Relaxed structures: ZrTi2SnS8

One point defect at a time was put into ZrTi2SnS8: S vacancy (site 3 of 4); Sn-on-Ti antisite (site 2 of 2); Sn interstitial. The perfect cell has 24 atoms. Its lattice was held, and the atoms relaxed.

ZrTi2SnS8 (P2/m), relaxed in r2SCAN+D3(BJ)-ATM:
{"group": "P2/m", "cell": {"a": 6.15, "b": 3.55, "c": 11.715, "beta": 90.78}, "sites": [["S", "2m", 0.3301, 0, 0.8854], ["S", "2m", 0.3366, 0, 0.3713], ["S", "2n", 0.1637, 0.5, 0.6296], ["S", "2n", 0.1694, 0.5, 0.1152], ["Sn", "1h", 0.5, 0.5, 0.5], ["Ti", "1a", 0, 0, 0], ["Ti", "1e", 0.5, 0.5, 0], ["Zr", "1c", 0, 0, 0.5]]}

A neutral S vacancy (site 3 of 4) in ZrTi2SnS8 (P2/m), 24-atom cell, relaxed in r2SCAN+D3(BJ):
23
Lattice="0 7.0909 0 6.1464 3.5455 0.0397 -0.0749 -3.5455 -11.6258" pbc="T T T"
S 1.968 0 -10.29
S 5.052 1.772 -10.268
S 2.001 3.545 -10.276
S 5.052 5.318 -10.268
S 1.008 1.711 -7.309
S 1.008 5.38 -7.309
S 4.132 7.091 -7.32
S 3.853 3.545 -7.213
Zr 5.863 3.545 -5.96
Zr 0.011 3.545 -5.911
Sn 3.001 1.609 -5.596
Sn 3.001 5.482 -5.596
S 5.206 1.775 -4.26
S 5.206 5.316 -4.26
S 1.983 3.545 -4.237
S 1.046 1.773 -1.367
S 1.046 5.318 -1.367
S 4.081 7.091 -1.363
S 4.123 3.545 -1.342
Ti 0.134 3.545 -0.032
Ti 6.037 3.545 0.016
Ti 3.089 5.386 0.003
Ti 3.089 8.796 0.003

A neutral S vacancy (site 3 of 4) in ZrTi2SnS8 (P2/m), 24-atom cell, relaxed in rVV10:
23
Lattice="0 7.1835 0 6.2381 3.5917 0.0484 -0.093 -3.5917 -11.5621" pbc="T T T"
Ti 0.105 0 -11.559
S 1.983 0 -10.198
S 5.097 1.786 -10.189
S 2.032 3.592 -10.185
S 5.097 5.397 -10.189
S 0.997 1.748 -7.3
S 0.997 5.436 -7.3
S 4.192 7.183 -7.271
S 3.916 3.592 -7.225
Zr 5.95 3.592 -5.961
Zr 0.001 3.592 -5.879
Sn 3.062 1.693 -5.545
Sn 3.062 5.49 -5.545
S 5.33 1.825 -4.203
S 5.33 5.358 -4.203
S 1.931 3.592 -4.138
S 1.055 1.802 -1.367
S 4.172 3.592 -1.365
S 1.055 5.381 -1.367
S 4.108 7.183 -1.389
Ti 6.054 3.592 -0.012
Ti 3.133 5.502 0.008
Ti 3.133 8.865 0.008

A neutral S vacancy (site 3 of 4) in ZrTi2SnS8 (P2/m), 24-atom cell, relaxed in r2SCAN+D3(BJ)-ATM:
23
Lattice="0 7.1005 0 6.1494 3.5502 0.0421 -0.0789 -3.5502 -11.7151" pbc="T T T"
S 1.967 0 -10.377
S 5.051 1.773 -10.356
S 1.999 3.55 -10.364
S 5.051 5.327 -10.356
S 1.004 1.713 -7.355
S 1.004 5.387 -7.355
S 4.133 7.1 -7.365
S 3.849 3.55 -7.258
Zr 0.009 3.55 -5.958
Zr 5.86 3.55 -6.005
Sn 2.998 1.61 -5.643
Sn 2.998 5.491 -5.643
S 5.205 1.777 -4.305
S 1.981 3.55 -4.285
S 5.205 5.324 -4.305
S 1.048 1.776 -1.364
S 1.048 5.324 -1.364
S 4.086 7.1 -1.359
S 4.127 3.55 -1.341
Ti 0.132 3.55 -0.026
Ti 6.046 3.55 0.015
Ti 3.093 5.393 0.005
Ti 3.093 8.808 0.005

A neutral Sn-on-Ti antisite (site 2 of 2) in ZrTi2SnS8 (P2/m), 24-atom cell, relaxed in r2SCAN+D3(BJ):
{"group": "C2/m", "cell": {"a": 12.293, "b": 7.091, "c": 13.081, "beta": 117.29}, "sites": [["S", "4i", 0.0154, 0, 0.3688], ["S", "4i", 0.0175, 0.5, 0.3702], ["S", "4i", 0.2237, 0.5, 0.1167], ["S", "4i", 0.2321, 0, 0.1205], ["S", "8j", 0.0283, 0.2598, 0.8803], ["S", "8j", 0.233, 0.2494, 0.6296], ["Sn", "2a", 0, 0, 0], ["Sn", "4i", 0.2488, 0, 0.4988], ["Ti", "2b", 0, 0.5, 0], ["Ti", "4e", 0.25, 0.25, 0], ["Zr", "4h", 0, 0.2501, 0.5]]}

A neutral Sn-on-Ti antisite (site 2 of 2) in ZrTi2SnS8 (P2/m), 24-atom cell, relaxed in rVV10:
{"group": "C2/m", "cell": {"a": 12.477, "b": 7.183, "c": 13.051, "beta": 117.65}, "sites": [["S", "4i", 0.0119, 0, 0.3657], ["S", "4i", 0.0159, 0.5, 0.3682], ["S", "4i", 0.2245, 0.5, 0.1188], ["S", "4i", 0.2346, 0, 0.1227], ["S", "8j", 0.0285, 0.2624, 0.8783], ["S", "8j", 0.2329, 0.249, 0.6328], ["Sn", "2a", 0, 0, 0], ["Sn", "4i", 0.2476, 0, 0.4977], ["Ti", "2b", 0, 0.5, 0], ["Ti", "4e", 0.25, 0.25, 0], ["Zr", "4h", 0, 0.2505, 0.5]]}

A neutral Sn-on-Ti antisite (site 2 of 2) in ZrTi2SnS8 (P2/m), 24-atom cell, relaxed in r2SCAN+D3(BJ)-ATM:
{"group": "C2/m", "cell": {"a": 12.299, "b": 7.1, "c": 13.157, "beta": 117.08}, "sites": [["S", "4i", 0.0166, 0.5, 0.3701], ["S", "4i", 0.0177, 0, 0.3709], ["S", "4i", 0.2232, 0, 0.1156], ["S", "4i", 0.2315, 0.5, 0.1196], ["S", "8j", 0.0287, 0.2404, 0.8811], ["S", "8j", 0.2326, 0.2504, 0.6286], ["Sn", "2b", 0, 0.5, 0], ["Sn", "4i", 0.2494, 0.5, 0.4993], ["Ti", "2a", 0, 0, 0], ["Ti", "4e", 0.25, 0.25, 0], ["Zr", "4h", 0, 0.25, 0.5]]}

A neutral Sn interstitial in ZrTi2SnS8 (P2/m), 24-atom cell, relaxed in r2SCAN+D3(BJ):
25
Lattice="0 7.0909 0 6.1464 3.5455 0.0397 -0.0749 -3.5455 -11.6258" pbc="T T T"
S 1.984 -0.013 -10.446
S 5.111 1.773 -10.439
S 1.984 3.559 -10.446
S 5.067 5.318 -10.373
Sn 3.044 1.773 -8.816
S 0.944 1.773 -7.155
S 0.958 5.318 -7.195
S 4.021 3.598 -7.08
S 4.021 7.038 -7.08
Zr 6.099 3.532 -5.645
Zr 6.099 7.105 -5.645
Sn 2.954 5.318 -5.513
Sn 3.027 1.773 -5.418
S 5.093 5.318 -4.153
S 1.909 -0.004 -4.07
S 5.14 1.773 -4.102
S 1.909 3.549 -4.07
S 1.062 1.773 -1.459
S 4.14 3.527 -1.518
S 1.041 5.318 -1.547
S 4.14 7.11 -1.518
Ti 3.1 5.318 -0.359
Ti 0.006 -0.035 -0.181
Ti 3.141 1.773 -0.154
Ti 0.006 3.581 -0.181

A neutral Sn interstitial in ZrTi2SnS8 (P2/m), 24-atom cell, relaxed in rVV10:
25
Lattice="0 7.1835 0 6.2381 3.5917 0.0484 -0.093 -3.5917 -11.5621" pbc="T T T"
S 1.987 -0.034 -10.374
S 5.209 1.796 -10.354
S 1.987 3.626 -10.374
S 5.122 5.388 -10.296
Sn 3.09 1.796 -8.723
S 0.9 1.796 -7.182
S 0.953 5.388 -7.212
S 4.087 3.68 -7.068
S 4.087 7.095 -7.068
Zr 6.187 3.571 -5.651
Zr 6.187 7.204 -5.651
Sn 2.99 5.388 -5.429
Sn 3.07 1.796 -5.321
S 5.254 1.796 -4.058
S 5.197 5.388 -4.117
S 1.876 -0.006 -3.998
S 1.876 3.598 -3.998
S 1.079 1.796 -1.474
S 4.204 3.58 -1.515
S 1.065 5.388 -1.538
S 4.204 7.195 -1.515
Ti 3.144 5.388 -0.366
Ti 0.011 -0.027 -0.171
Ti 0.011 3.619 -0.171
Ti 3.178 1.796 -0.148

A neutral Sn interstitial in ZrTi2SnS8 (P2/m), 24-atom cell, relaxed in r2SCAN+D3(BJ)-ATM:
25
Lattice="0 7.1005 0 6.1494 3.5502 0.0421 -0.0789 -3.5502 -11.7151" pbc="T T T"
S 1.982 -0.009 -10.541
S 5.103 1.775 -10.534
S 1.982 3.559 -10.541
S 5.065 5.325 -10.469
Sn 3.04 1.775 -8.881
S 0.941 1.775 -7.19
S 0.956 5.325 -7.228
S 4.026 3.599 -7.119
S 4.026 7.052 -7.119
Zr 6.1 3.537 -5.673
Zr 6.1 7.114 -5.673
Sn 2.955 5.325 -5.559
Sn 3.025 1.775 -5.464
S 5.089 5.325 -4.187
S 1.913 -0.004 -4.108
S 5.135 1.775 -4.136
S 1.913 3.555 -4.108
S 1.042 5.325 -1.557
S 1.063 1.775 -1.467
S 4.141 3.53 -1.522
S 4.141 7.121 -1.522
Ti 3.101 5.325 -0.362
Ti 0.007 -0.034 -0.188
Ti 3.141 1.775 -0.159
Ti 0.007 3.585 -0.188
